Relaxed structures: Ag2CuAsSe4

In Ag2CuAsSe4, one As atom in 5 was replaced by P, Ge or Sn. All runs used one cell of 40 atoms, in which the atoms and the lattice relaxed.

Ag2CuAsSe4 (I-4), relaxed in r2SCAN+D3(BJ)-ATM:
{"group": "I-4", "cell": {"a": 5.952, "c": 10.836}, "sites": [["Ag", "2a", 0, 0, 0], ["Ag", "2c", 0, 0.5, 0.25], ["As", "2d", 0, 0.5, 0.75], ["Cu", "2b", 0, 0, 0.5], ["Se", "8g", 0.2135, 0.2528, 0.6221]]}

Ag2CuAsSe4 (I-4), relaxed in HISS:
{"group": "I-4", "cell": {"a": 5.98, "c": 10.917}, "sites": [["Ag", "2a", 0, 0, 0], ["Ag", "2c", 0, 0.5, 0.25], ["As", "2d", 0, 0.5, 0.75], ["Cu", "2b", 0, 0, 0.5], ["Se", "8g", 0.2088, 0.2611, 0.6251]]}

P substituting for As in Ag2CuAsSe4 (I-4), 1 in 5, relaxed in r2SCAN:
{"group": "I-4", "cell": {"a": 13.342, "c": 10.849}, "sites": [["Ag", "2b", 0, 0, 0.5], ["Ag", "2d", 0, 0.5, 0.75], ["Ag", "8g", 0.099, 0.1991, 0.2458], ["Ag", "8g", 0.1024, 0.7011, 0.9968], ["As", "8g", 0.0988, 0.7005, 0.4992], ["Cu", "2c", 0, 0.5, 0.25], ["Cu", "8g", 0.0974, 0.1985, 0.7543], ["P", "2a", 0, 0, 0], ["Se", "8g", 0.0362, 0.3553, 0.3712], ["Se", "8g", 0.0443, 0.8354, 0.6286], ["Se", "8g", 0.0536, 0.8718, 0.119], ["Se", "8g", 0.0654, 0.3441, 0.8736], ["Se", "8g", 0.2317, 0.7577, 0.369]]}

P substituting for As in Ag2CuAsSe4 (I-4), 1 in 5, relaxed in PBEsol:
{"group": "I-4", "cell": {"a": 13.126, "c": 10.884}, "sites": [["Ag", "2a", 0, 0, 0], ["Ag", "2d", 0, 0.5, 0.75], ["Ag", "8g", 0.0994, 0.8009, 0.2544], ["Ag", "8g", 0.102, 0.2992, 0.503], ["As", "8g", 0.0985, 0.2995, 0.0005], ["Cu", "2c", 0, 0.5, 0.25], ["Cu", "8g", 0.098, 0.8023, 0.7457], ["P", "2b", 0, 0, 0.5], ["Se", "8g", 0.0397, 0.6445, 0.1303], ["Se", "8g", 0.044, 0.1612, 0.8699], ["Se", "8g", 0.0536, 0.1316, 0.3803], ["Se", "8g", 0.0623, 0.6563, 0.6281], ["Se", "8g", 0.2348, 0.2418, 0.1316]]}

P substituting for As in Ag2CuAsSe4 (I-4), 1 in 5, relaxed in r2SCAN+D3(BJ)-ATM:
{"group": "I-4", "cell": {"a": 13.292, "c": 10.77}, "sites": [["Ag", "2b", 0, 0, 0.5], ["Ag", "2d", 0, 0.5, 0.75], ["Ag", "8g", 0.0988, 0.1991, 0.2456], ["Ag", "8g", 0.1026, 0.7013, 0.9968], ["As", "8g", 0.0987, 0.7005, 0.4992], ["Cu", "2c", 0, 0.5, 0.25], ["Cu", "8g", 0.0974, 0.1984, 0.7544], ["P", "2a", 0, 0, 0], ["Se", "8g", 0.0366, 0.3554, 0.3712], ["Se", "8g", 0.0444, 0.8356, 0.6288], ["Se", "8g", 0.0537, 0.8715, 0.1191], ["Se", "8g", 0.0651, 0.3441, 0.8735], ["Se", "8g", 0.2317, 0.7576, 0.3687]]}

P substituting for As in Ag2CuAsSe4 (I-4), 1 in 5, relaxed in HISS:
{"group": "I-4", "cell": {"a": 13.354, "c": 10.864}, "sites": [["Ag", "2b", 0, 0, 0.5], ["Ag", "2d", 0, 0.5, 0.75], ["Ag", "8g", 0.0987, 0.1988, 0.2465], ["Ag", "8g", 0.1012, 0.7011, 0.9982], ["As", "8g", 0.0991, 0.7007, 0.4994], ["Cu", "2c", 0, 0.5, 0.25], ["Cu", "8g", 0.0989, 0.1986, 0.7536], ["P", "2a", 0, 0, 0], ["Se", "8g", 0.0325, 0.353, 0.3742], ["Se", "8g", 0.046, 0.832, 0.6258], ["Se", "8g", 0.0518, 0.8743, 0.1177], ["Se", "8g", 0.0691, 0.3465, 0.8763], ["Se", "8g", 0.2298, 0.7548, 0.373]]}

P substituting for As in Ag2CuAsSe4 (I-4), 1 in 5, relaxed in HSE06:
{"group": "I-4", "cell": {"a": 13.378, "c": 10.935}, "sites": [["Ag", "2a", 0, 0, 0], ["Ag", "2d", 0, 0.5, 0.75], ["Ag", "8g", 0.099, 0.8011, 0.2537], ["Ag", "8g", 0.1014, 0.299, 0.5024], ["As", "8g", 0.099, 0.2993, 0.0006], ["Cu", "2c", 0, 0.5, 0.25], ["Cu", "8g", 0.0985, 0.8016, 0.7462], ["P", "2b", 0, 0, 0.5], ["Se", "8g", 0.0338, 0.6466, 0.1267], ["Se", "8g", 0.0457, 0.1668, 0.8734], ["Se", "8g", 0.052, 0.1266, 0.382], ["Se", "8g", 0.0679, 0.654, 0.6247], ["Se", "8g", 0.2306, 0.2445, 0.128]]}

Ge substituting for As in Ag2CuAsSe4 (I-4), 1 in 5, relaxed in r2SCAN:
{"group": "I-4", "cell": {"a": 13.307, "c": 10.955}, "sites": [["Ag", "2a", 0, 0, 0], ["Ag", "2d", 0, 0.5, 0.75], ["Ag", "8g", 0.0982, 0.298, 0.4989], ["Ag", "8g", 0.1, 0.7997, 0.2507], ["As", "8g", 0.1001, 0.2999, 0.9998], ["Cu", "2c", 0, 0.5, 0.25], ["Cu", "8g", 0.1003, 0.801, 0.7498], ["Ge", "2b", 0, 0, 0.5], ["Se", "8g", 0.0355, 0.6433, 0.1264], ["Se", "8g", 0.0438, 0.165, 0.8713], ["Se", "8g", 0.0552, 0.1346, 0.3727], ["Se", "8g", 0.0655, 0.6565, 0.6289], ["Se", "8g", 0.2355, 0.2436, 0.1264]]}

Ge substituting for As in Ag2CuAsSe4 (I-4), 1 in 5, relaxed in PBEsol:
{"group": "I-4", "cell": {"a": 13.095, "c": 10.991}, "sites": [["Ag", "2a", 0, 0, 0], ["Ag", "2d", 0, 0.5, 0.75], ["Ag", "8g", 0.0983, 0.2988, 0.4997], ["Ag", "8g", 0.1001, 0.7995, 0.2501], ["As", "8g", 0.1002, 0.2996, 0.9999], ["Cu", "2c", 0, 0.5, 0.25], ["Cu", "8g", 0.1006, 0.801, 0.7497], ["Ge", "2b", 0, 0, 0.5], ["Se", "8g", 0.0387, 0.643, 0.1278], ["Se", "8g", 0.0433, 0.1613, 0.8698], ["Se", "8g", 0.0554, 0.1377, 0.372], ["Se", "8g", 0.0623, 0.6568, 0.63], ["Se", "8g", 0.2392, 0.2432, 0.128]]}

Ge substituting for As in Ag2CuAsSe4 (I-4), 1 in 5, relaxed in r2SCAN+D3(BJ)-ATM:
{"group": "I-4", "cell": {"a": 13.256, "c": 10.883}, "sites": [["Ag", "2a", 0, 0, 0], ["Ag", "2d", 0, 0.5, 0.75], ["Ag", "8g", 0.0982, 0.2981, 0.4989], ["Ag", "8g", 0.1001, 0.7995, 0.2506], ["As", "8g", 0.1002, 0.2999, 0.9998], ["Cu", "2c", 0, 0.5, 0.25], ["Cu", "8g", 0.1003, 0.8011, 0.7499], ["Ge", "2b", 0, 0, 0.5], ["Se", "8g", 0.0358, 0.6432, 0.1265], ["Se", "8g", 0.0439, 0.1647, 0.8711], ["Se", "8g", 0.0551, 0.1349, 0.3725], ["Se", "8g", 0.0652, 0.6566, 0.6291], ["Se", "8g", 0.2359, 0.2435, 0.1264]]}

Ge substituting for As in Ag2CuAsSe4 (I-4), 1 in 5, relaxed in HSE06:
{"group": "I-4", "cell": {"a": 13.36, "c": 11.007}, "sites": [["Ag", "2a", 0, 0, 0], ["Ag", "2d", 0, 0.5, 0.75], ["Ag", "8g", 0.0979, 0.2972, 0.4978], ["Ag", "8g", 0.0992, 0.7996, 0.2502], ["As", "8g", 0.1001, 0.3001, 0.9993], ["Cu", "2c", 0, 0.5, 0.25], ["Cu", "8g", 0.1017, 0.8011, 0.75], ["Ge", "2b", 0, 0, 0.5], ["Se", "8g", 0.0334, 0.6447, 0.1238], ["Se", "8g", 0.0453, 0.1673, 0.8731], ["Se", "8g", 0.0541, 0.1336, 0.3732], ["Se", "8g", 0.0673, 0.6549, 0.6271], ["Se", "8g", 0.2339, 0.2462, 0.1239]]}

Sn substituting for As in Ag2CuAsSe4 (I-4), 1 in 5, relaxed in r2SCAN:
{"group": "I-4", "cell": {"a": 13.331, "c": 11.048}, "sites": [["Ag", "2a", 0, 0, 0], ["Ag", "2d", 0, 0.5, 0.75], ["Ag", "8g", 0.0956, 0.3015, 0.4965], ["Ag", "8g", 0.1023, 0.7985, 0.2452], ["As", "8g", 0.102, 0.3006, 0.9988], ["Cu", "2c", 0, 0.5, 0.25], ["Cu", "8g", 0.1027, 0.7979, 0.7557], ["Se", "8g", 0.0326, 0.6425, 0.1255], ["Se", "8g", 0.0432, 0.166, 0.8726], ["Se", "8g", 0.0583, 0.1427, 0.3625], ["Se", "8g", 0.0653, 0.657, 0.6305], ["Se", "8g", 0.2394, 0.2456, 0.1223], ["Sn", "2b", 0, 0, 0.5]]}

Sn substituting for As in Ag2CuAsSe4 (I-4), 1 in 5, relaxed in PBEsol:
{"group": "I-4", "cell": {"a": 13.122, "c": 11.073}, "sites": [["Ag", "2a", 0, 0, 0], ["Ag", "2d", 0, 0.5, 0.75], ["Ag", "8g", 0.0963, 0.3016, 0.4982], ["Ag", "8g", 0.1014, 0.7985, 0.2444], ["As", "8g", 0.1021, 0.3001, 0.999], ["Cu", "2c", 0, 0.5, 0.25], ["Cu", "8g", 0.1027, 0.7976, 0.7555], ["Se", "8g", 0.0361, 0.642, 0.1265], ["Se", "8g", 0.0428, 0.1622, 0.8711], ["Se", "8g", 0.0587, 0.1457, 0.3621], ["Se", "8g", 0.0621, 0.6572, 0.6313], ["Se", "8g", 0.2429, 0.2457, 0.125], ["Sn", "2b", 0, 0, 0.5]]}

Sn substituting for As in Ag2CuAsSe4 (I-4), 1 in 5, relaxed in r2SCAN+D3(BJ)-ATM:
{"group": "I-4", "cell": {"a": 13.28, "c": 10.975}, "sites": [["Ag", "2a", 0, 0, 0], ["Ag", "2d", 0, 0.5, 0.75], ["Ag", "8g", 0.0953, 0.3016, 0.4966], ["Ag", "8g", 0.1024, 0.7983, 0.2447], ["As", "8g", 0.1021, 0.3005, 0.9987], ["Cu", "2c", 0, 0.5, 0.25], ["Cu", "8g", 0.103, 0.7978, 0.756], ["Se", "8g", 0.0328, 0.6424, 0.1255], ["Se", "8g", 0.0431, 0.1657, 0.8725], ["Se", "8g", 0.0582, 0.143, 0.3621], ["Se", "8g", 0.0651, 0.6571, 0.6308], ["Se", "8g", 0.24, 0.2457, 0.1222], ["Sn", "2b", 0, 0, 0.5]]}

Sn substituting for As in Ag2CuAsSe4 (I-4), 1 in 5, relaxed in HSE06:
{"group": "I-4", "cell": {"a": 13.386, "c": 11.098}, "sites": [["Ag", "2a", 0, 0, 0], ["Ag", "2d", 0, 0.5, 0.75], ["Ag", "8g", 0.0962, 0.3006, 0.4959], ["Ag", "8g", 0.1009, 0.7983, 0.2455], ["As", "8g", 0.1019, 0.3011, 0.9983], ["Cu", "2c", 0, 0.5, 0.25], ["Cu", "8g", 0.1034, 0.7982, 0.7558], ["Se", "8g", 0.0308, 0.6439, 0.1227], ["Se", "8g", 0.0454, 0.1683, 0.8745], ["Se", "8g", 0.0573, 0.1416, 0.3638], ["Se", "8g", 0.0668, 0.6554, 0.6285], ["Se", "8g", 0.2368, 0.2482, 0.1205], ["Sn", "2b", 0, 0, 0.5]]}
